Relaxed structures: TlInSe2

In TlInSe2, a fraction x of the In atoms was replaced by Ga. Every composition used one cell of 16 atoms with 4 of these sites, and the atoms and the lattice relaxed.

Tl4In3GaSe8 (P-42m), relaxed in PBEsol (VASP):
{"group": "P-42m", "cell": {"a": 7.981, "c": 6.713}, "sites": [["Ga", "1d", 0.5, 0.5, 0], ["In", "1a", 0, 0, 0], ["In", "1b", 0.5, 0.5, 0.5], ["In", "1c", 0, 0, 0.5], ["Se", "4n", 0.1779, 0.1779, 0.7491], ["Se", "4n", 0.3316, 0.3316, 0.2319], ["Tl", "2e", 0, 0.5, 0], ["Tl", "2f", 0, 0.5, 0.5]]}

Tl2InGaSe4 (I-42m), relaxed in r2SCAN (VASP):
{"group": "I-42m", "cell": {"a": 8.154, "c": 6.694}, "sites": [["Ga", "2b", 0, 0, 0.5], ["In", "2a", 0, 0, 0], ["Se", "8i", 0.1645, 0.1645, 0.7306], ["Tl", "4c", 0, 0.5, 0]]}

Tl4InGa3Se8 (P-42m), relaxed in PBEsol (VASP):
{"group": "P-42m", "cell": {"a": 7.965, "c": 6.5}, "sites": [["Ga", "1a", 0, 0, 0], ["Ga", "1c", 0, 0, 0.5], ["Ga", "1d", 0.5, 0.5, 0], ["In", "1b", 0.5, 0.5, 0.5], ["Se", "4n", 0.1626, 0.1626, 0.7492], ["Se", "4n", 0.3287, 0.3287, 0.2314], ["Tl", "2e", 0, 0.5, 0], ["Tl", "2f", 0, 0.5, 0.5]]}
